Relaxed structures from a DFT study of Si on N's site in AlN (P63mc)

They can include metastable forms, forms that only their symmetry keeps from distorting, and reference structures, such as a clean host or a free molecule. Many lattices were held, and may come from another functional.

A supercell with the defect (36 Al, 35 N and 1 Si atoms, charge -1), relaxed in r2SCAN:
72
Lattice="9.3154 0 0 4.6577 8.0673 0 0 0 9.952" pbc="T T T"
Al 4.658 4.482 0.028
Al 9.316 7.171 0.002
N 3.175 1.779 1.893
N 6.136 1.779 1.893
Si 9.313 1.791 1.863
N 4.656 4.48 1.914
N 7.734 4.548 1.893
N 10.892 4.548 1.893
N 6.254 7.112 1.893
N 12.372 7.112 1.893
N 9.313 7.169 1.909
Al 4.658 0.891 2.491
Al 3.088 3.575 2.472
Al 6.228 3.575 2.472
Al 4.658 6.295 2.472
Al 7.767 6.277 2.491
Al 10.863 6.277 2.491
Al 1.764 0.774 2.604
Al 7.551 0.774 2.605
Al 9.315 3.83 2.604
N 4.66 0.892 4.388
N 3.108 3.588 4.379
N 6.213 3.588 4.379
N 4.66 6.277 4.379
N 7.771 6.28 4.388
N 10.865 6.28 4.388
N 1.637 0.852 4.494
N 7.684 0.852 4.494
N 9.318 3.682 4.494
Al 9.316 1.793 4.794
Al 3.14 1.808 5.001
Al 6.177 1.808 5.001
Al 4.658 4.482 4.966
Al 7.733 4.504 5.001
Al 10.898 4.504 5.001
Al 6.215 7.135 5.001
Al 12.417 7.134 5.001
Al 9.316 7.171 4.987
N 9.313 1.791 6.801
N 3.136 1.814 6.871
N 6.175 1.814 6.871
N 4.656 4.48 6.877
N 7.724 4.497 6.871
N 10.902 4.497 6.871
N 6.205 7.129 6.871
N 12.422 7.129 6.871
N 9.313 7.169 6.881
Al 1.573 0.884 7.345
Al 7.742 0.884 7.345
Al 9.315 3.609 7.345
Al 4.658 0.897 7.485
Al 3.113 3.59 7.485
Al 6.203 3.59 7.485
Al 4.658 6.266 7.485
Al 7.762 6.274 7.485
Al 10.869 6.274 7.485
N 1.609 0.867 9.211
N 7.711 0.868 9.211
N 9.318 3.65 9.211
N 4.66 0.895 9.366
N 3.106 3.586 9.381
N 6.215 3.587 9.381
N 4.66 6.279 9.381
N 7.768 6.278 9.366
N 10.868 6.279 9.366
Al 9.316 1.793 9.592
Al 3.086 1.777 9.947
Al 6.23 1.777 9.947
Al 7.787 4.473 9.947
Al 10.845 4.473 9.947
Al 6.215 7.196 9.947
Al 12.417 7.196 9.947

A supercell with the defect (96 Al, 95 N and 1 Si atoms, charge -1), relaxed in r2SCAN:
192
Lattice="12.4205 0 0 6.2102 10.7565 0 0 0 14.928" pbc="T T T"
Al 3.092 1.779 0.006
Al 6.21 1.79 0.001
Al 9.328 1.779 0.007
Al 4.65 4.477 0.014
Al 7.771 4.477 0.014
Al 10.886 4.477 0.007
Al 13.955 4.478 0.006
Al 6.21 7.18 0.014
Al 9.318 7.172 0.001
Al 12.42 7.169 0.001
Al 15.523 7.172 0.001
Al 7.768 9.878 0.007
Al 10.866 9.861 0.001
Al 13.975 9.861 0.001
Al 17.073 9.878 0.007
N 3.213 1.777 1.904
N 6.21 1.797 1.897
N 9.207 1.777 1.904
Si 12.42 1.792 1.904
N 4.653 4.479 1.911
N 7.767 4.479 1.912
N 10.826 4.582 1.904
N 14.014 4.583 1.904
N 6.21 7.176 1.912
N 9.311 7.168 1.897
N 12.42 7.184 1.91
N 15.529 7.168 1.897
N 7.829 9.774 1.904
N 17.011 9.774 1.904
N 10.879 9.853 1.91
N 13.96 9.853 1.91
Al 4.709 0.89 2.502
Al 7.711 0.889 2.502
Al 3.082 3.572 2.492
Al 6.21 3.586 2.487
Al 9.34 3.572 2.492
Al 4.658 6.275 2.487
Al 7.763 6.275 2.487
Al 10.848 6.322 2.503
Al 13.993 6.323 2.503
Al 9.347 8.923 2.503
Al 15.494 8.923 2.502
Al 6.21 8.992 2.492
Al 12.42 8.964 2.499
Al 1.789 0.761 2.608
Al 10.631 0.76 2.608
Al 12.421 3.858 2.608
N 4.677 0.892 4.405
N 7.745 0.892 4.405
N 3.103 3.584 4.404
N 6.211 3.584 4.392
N 9.319 3.584 4.404
N 4.657 6.276 4.391
N 7.765 6.276 4.392
N 10.863 6.293 4.405
N 13.979 6.293 4.405
N 6.211 8.968 4.404
N 9.329 8.95 4.405
N 12.421 8.964 4.4
N 15.513 8.95 4.405
N 1.643 0.845 4.498
N 10.779 0.845 4.498
N 12.421 3.689 4.498
Al 12.42 1.793 4.804
Al 3.139 1.798 5.023
Al 6.21 1.797 4.993
Al 9.282 1.798 5.023
Al 4.66 4.483 4.973
Al 7.761 4.483 4.973
Al 10.846 4.508 5.023
Al 13.995 4.508 5.023
Al 6.21 7.169 4.973
Al 9.312 7.169 4.993
Al 12.421 7.174 4.991
Al 15.529 7.169 4.993
Al 7.775 9.828 5.023
Al 17.066 9.828 5.023
Al 10.871 9.858 4.991
Al 13.97 9.858 4.991
N 12.42 1.792 6.814
N 3.125 1.802 6.91
N 6.21 1.796 6.888
N 9.295 1.802 6.91
N 4.664 4.486 6.875
N 7.756 4.486 6.875
N 10.849 4.494 6.91
N 13.991 4.494 6.91
N 6.21 7.163 6.875
N 9.312 7.169 6.888
N 12.42 7.173 6.887
N 15.528 7.169 6.888
N 7.764 9.837 6.91
N 17.076 9.837 6.91
N 10.869 9.859 6.887
N 13.971 9.859 6.887
Al 1.542 0.903 7.426
Al 10.879 0.903 7.426
Al 12.421 3.573 7.425
Al 4.665 0.894 7.479
Al 7.755 0.894 7.479
Al 3.119 3.594 7.476
Al 6.21 3.589 7.472
Al 9.302 3.594 7.476
Al 4.661 6.273 7.471
Al 7.76 6.273 7.471
Al 10.866 6.282 7.478
Al 13.975 6.282 7.479
Al 6.21 8.948 7.476
Al 9.321 8.958 7.478
Al 12.421 8.964 7.476
Al 15.52 8.958 7.479
N 1.554 0.897 9.343
N 10.868 0.897 9.343
N 12.421 3.586 9.343
N 4.667 0.891 9.367
N 7.754 0.891 9.367
N 3.118 3.593 9.361
N 6.211 3.588 9.37
N 9.304 3.593 9.361
N 4.66 6.274 9.37
N 7.762 6.274 9.37
N 10.869 6.286 9.367
N 13.973 6.286 9.367
N 6.211 8.95 9.361
N 9.325 8.959 9.367
N 12.421 8.964 9.37
N 15.517 8.959 9.367
Al 3.111 1.796 9.925
Al 9.309 1.796 9.925
Al 12.421 1.793 9.924
Al 10.862 4.486 9.925
Al 13.979 4.486 9.925
Al 7.763 9.853 9.925
Al 17.078 9.853 9.925
Al 6.21 1.794 9.962
Al 4.66 4.483 9.966
Al 7.76 4.483 9.966
Al 6.21 7.168 9.966
Al 9.314 7.17 9.962
Al 12.421 7.173 9.96
Al 15.527 7.17 9.962
Al 10.87 9.859 9.96
Al 13.971 9.859 9.96
N 3.123 1.802 11.812
N 9.296 1.802 11.811
N 12.42 1.792 11.831
N 10.85 4.493 11.812
N 13.99 4.493 11.812
N 7.763 9.839 11.812
N 17.077 9.839 11.811
N 6.21 1.796 11.855
N 4.66 4.483 11.862
N 7.76 4.483 11.862
N 6.21 7.168 11.861
N 9.312 7.169 11.855
N 12.42 7.172 11.853
N 15.528 7.169 11.855
N 10.868 9.859 11.853
N 13.972 9.859 11.853
Al 1.585 0.878 12.36
Al 4.657 0.898 12.441
Al 7.764 0.898 12.441
Al 10.835 0.878 12.36
Al 3.101 3.583 12.438
Al 9.32 3.583 12.438
Al 12.421 3.623 12.36
Al 10.867 6.273 12.441
Al 13.974 6.273 12.441
Al 6.21 8.969 12.438
Al 9.313 8.964 12.441
Al 12.421 8.964 12.448
Al 15.528 8.964 12.441
Al 6.21 3.586 12.454
Al 4.658 6.275 12.454
Al 7.763 6.275 12.454
N 1.611 0.864 14.214
N 10.811 0.864 14.214
N 12.421 3.652 14.214
N 4.662 0.895 14.334
N 7.759 0.895 14.334
N 3.096 3.581 14.343
N 6.211 3.588 14.35
N 9.325 3.58 14.343
N 4.66 6.274 14.35
N 7.762 6.274 14.35
N 10.868 6.279 14.334
N 13.974 6.279 14.334
N 6.211 8.975 14.343
N 9.319 8.962 14.334
N 12.421 8.964 14.343
N 15.523 8.962 14.334
Al 12.421 1.793 14.606

A supercell with the defect (36 Al, 35 N and 1 Si atoms, charge -1), relaxed in HSE06 with r2SCAN's correction to the forces for the k-mesh:
72
Lattice="9.3133 0 0 4.6567 8.0656 0 0 0 9.9491" pbc="T T T"
Al 4.657 4.481 0.028
Al 9.314 7.17 0.002
N 3.174 1.778 1.893
N 6.134 1.778 1.893
Si 9.311 1.79 1.852
N 4.654 4.479 1.914
N 7.733 4.547 1.893
N 10.889 4.547 1.893
N 6.253 7.111 1.893
N 12.369 7.111 1.893
N 9.311 7.167 1.908
Al 4.656 0.891 2.489
Al 3.086 3.574 2.471
Al 6.227 3.574 2.471
Al 4.657 6.294 2.471
Al 7.765 6.276 2.489
Al 10.861 6.275 2.489
Al 1.762 0.775 2.605
Al 7.551 0.775 2.605
Al 9.313 3.827 2.605
N 4.659 0.892 4.386
N 3.108 3.587 4.377
N 6.211 3.587 4.377
N 4.659 6.275 4.377
N 7.769 6.279 4.386
N 10.862 6.279 4.386
N 1.633 0.854 4.495
N 7.686 0.853 4.495
N 9.316 3.677 4.495
Al 9.314 1.793 4.808
Al 3.139 1.808 4.999
Al 6.175 1.808 4.999
Al 4.657 4.481 4.964
Al 7.731 4.503 4.999
Al 10.896 4.503 4.999
Al 6.213 7.133 4.999
Al 12.414 7.132 4.999
Al 9.314 7.17 4.985
N 9.311 1.79 6.805
N 3.136 1.814 6.869
N 6.173 1.813 6.869
N 4.654 4.479 6.874
N 7.722 4.496 6.869
N 10.9 4.496 6.869
N 6.203 7.127 6.869
N 12.419 7.127 6.869
N 9.311 7.167 6.879
Al 1.576 0.883 7.342
Al 7.738 0.883 7.342
Al 9.313 3.612 7.342
Al 4.657 0.897 7.483
Al 3.112 3.589 7.483
Al 6.201 3.589 7.483
Al 4.657 6.264 7.483
Al 7.76 6.273 7.483
Al 10.867 6.273 7.483
N 1.611 0.866 9.206
N 7.708 0.867 9.206
N 9.316 3.651 9.206
N 4.659 0.896 9.364
N 3.105 3.586 9.379
N 6.214 3.586 9.379
N 4.659 6.278 9.379
N 7.766 6.277 9.365
N 10.866 6.277 9.365
Al 9.314 1.793 9.579
Al 3.084 1.777 9.945
Al 6.23 1.777 9.945
Al 7.786 4.471 9.945
Al 10.842 4.471 9.945
Al 6.213 7.196 9.945
Al 12.415 7.196 9.945

A supercell with the defect (36 Al, 35 N and 1 Si atoms, charge -1), relaxed in PBEsol with r2SCAN's correction to the forces for the k-mesh:
72
Lattice="9.3391 0 0 4.6695 8.0879 0 0 0 9.9644" pbc="T T T"
Al 4.67 4.494 0.03
Al 9.34 7.189 0.002
N 3.182 1.784 1.896
N 6.152 1.784 1.896
Si 9.336 1.795 1.853
N 4.667 4.491 1.92
N 7.754 4.558 1.896
N 10.919 4.558 1.895
N 6.268 7.131 1.896
N 12.404 7.13 1.896
N 9.336 7.187 1.911
Al 4.669 0.892 2.492
Al 3.094 3.583 2.473
Al 6.245 3.583 2.473
Al 4.669 6.312 2.473
Al 7.787 6.293 2.492
Al 10.89 6.293 2.492
Al 1.77 0.775 2.612
Al 7.569 0.775 2.612
Al 9.339 3.841 2.612
N 4.673 0.894 4.393
N 3.116 3.598 4.383
N 6.228 3.597 4.384
N 4.673 6.293 4.384
N 7.792 6.297 4.393
N 10.892 6.297 4.393
N 1.64 0.855 4.508
N 7.706 0.855 4.508
N 9.342 3.69 4.507
Al 9.34 1.798 4.8
Al 3.15 1.815 5.007
Al 6.19 1.815 5.007
Al 4.67 4.494 4.972
Al 7.75 4.517 5.007
Al 10.929 4.517 5.007
Al 6.23 7.15 5.007
Al 12.449 7.149 5.007
Al 9.34 7.19 4.993
N 9.336 1.795 6.81
N 3.146 1.82 6.881
N 6.188 1.82 6.881
N 4.667 4.491 6.886
N 7.741 4.509 6.881
N 10.932 4.509 6.881
N 6.219 7.144 6.881
N 12.453 7.144 6.881
N 9.336 7.187 6.892
Al 1.58 0.885 7.345
Al 7.759 0.885 7.345
Al 9.339 3.622 7.345
Al 4.669 0.899 7.497
Al 3.122 3.599 7.497
Al 6.217 3.599 7.497
Al 4.669 6.281 7.497
Al 7.782 6.29 7.497
Al 10.896 6.29 7.497
N 1.616 0.869 9.217
N 7.729 0.869 9.217
N 9.342 3.662 9.217
N 4.673 0.899 9.382
N 3.114 3.596 9.397
N 6.231 3.596 9.396
N 4.672 6.295 9.396
N 7.787 6.294 9.382
N 10.897 6.294 9.383
Al 9.34 1.798 9.582
Al 3.091 1.781 9.96
Al 6.249 1.781 9.96
Al 7.809 4.482 9.96
Al 10.871 4.482 9.96
Al 6.229 7.218 9.96
Al 12.45 7.218 9.96
